Relaxed structures: ScPt5P

One point defect at a time was put into ScPt5P: Pt-on-Sc antisite; Pt vacancy (12-fold site); Sc-on-Pt antisite (11-fold site). The perfect cell has 28 atoms. Its lattice was held, and the atoms relaxed.

ScPt5P (P4/mmm), relaxed in BEEF-vdW (VASP):
{"group": "P4/mmm", "cell": {"a": 4.013, "c": 6.984}, "sites": [["P", "1d", 0.5, 0.5, 0.5], ["Pt", "1c", 0.5, 0.5, 0], ["Pt", "4i", 0, 0.5, 0.292], ["Sc", "1a", 0, 0, 0]]}

A neutral Pt-on-Sc antisite in ScPt5P (P4/mmm), 28-atom cell, relaxed in r2SCAN (our DFT code):
{"group": "I4/mmm", "cell": {"a": 7.929, "c": 13.838}, "sites": [["P", "8f", 0.25, 0.25, 0.25], ["Pt", "2a", 0, 0, 0], ["Pt", "8h", 0.2479, 0.2479, 0.5], ["Pt", "16n", 0, 0.2472, 0.1458], ["Pt", "16n", 0, 0.2514, 0.3528], ["Sc", "2b", 0, 0, 0.5], ["Sc", "4c", 0, 0.5, 0]]}

A neutral Pt-on-Sc antisite in ScPt5P (P4/mmm), 28-atom cell, relaxed in PBEsol (our DFT code):
{"group": "I4/mmm", "cell": {"a": 7.892, "c": 13.738}, "sites": [["P", "8f", 0.25, 0.25, 0.25], ["Pt", "2a", 0, 0, 0], ["Pt", "8h", 0.2479, 0.2479, 0.5], ["Pt", "16n", 0, 0.2472, 0.1456], ["Pt", "16n", 0, 0.2514, 0.353], ["Sc", "2b", 0, 0, 0.5], ["Sc", "4c", 0, 0.5, 0]]}

A neutral Pt-on-Sc antisite in ScPt5P (P4/mmm), 28-atom cell, relaxed in BEEF-vdW (VASP):
{"group": "I4/mmm", "cell": {"a": 8.025, "c": 13.968}, "sites": [["P", "8f", 0.25, 0.25, 0.25], ["Pt", "2a", 0, 0, 0], ["Pt", "8h", 0.2473, 0.2473, 0.5], ["Pt", "16n", 0, 0.2477, 0.146], ["Pt", "16n", 0, 0.2513, 0.3527], ["Sc", "2b", 0, 0, 0.5], ["Sc", "4c", 0, 0.5, 0]]}

A neutral Pt vacancy (12-fold site) in ScPt5P (P4/mmm), 28-atom cell, relaxed in r2SCAN (our DFT code):
{"group": "I4/mmm", "cell": {"a": 7.929, "c": 13.838}, "sites": [["P", "4d", 0, 0.5, 0.25], ["P", "4e", 0, 0, 0.2521], ["Pt", "2a", 0, 0, 0], ["Pt", "4c", 0, 0.5, 0], ["Pt", "16n", 0, 0.2486, 0.3539], ["Pt", "16n", 0, 0.2503, 0.1451], ["Sc", "8h", 0.2433, 0.2433, 0.5]]}

A neutral Pt vacancy (12-fold site) in ScPt5P (P4/mmm), 28-atom cell, relaxed in PBEsol (our DFT code):
{"group": "I4/mmm", "cell": {"a": 7.892, "c": 13.738}, "sites": [["P", "4d", 0, 0.5, 0.25], ["P", "4e", 0, 0, 0.2517], ["Pt", "2a", 0, 0, 0], ["Pt", "4c", 0, 0.5, 0], ["Pt", "16n", 0, 0.249, 0.3538], ["Pt", "16n", 0, 0.25, 0.1448], ["Sc", "8h", 0.2432, 0.2432, 0.5]]}

A neutral Pt vacancy (12-fold site) in ScPt5P (P4/mmm), 28-atom cell, relaxed in BEEF-vdW (VASP):
{"group": "I4/mmm", "cell": {"a": 8.025, "c": 13.968}, "sites": [["P", "4d", 0, 0.5, 0.25], ["P", "4e", 0, 0, 0.2521], ["Pt", "2a", 0, 0, 0], ["Pt", "4c", 0, 0.5, 0], ["Pt", "16n", 0, 0.2481, 0.3547], ["Pt", "16n", 0, 0.2504, 0.1455], ["Sc", "8h", 0.2444, 0.2444, 0.5]]}
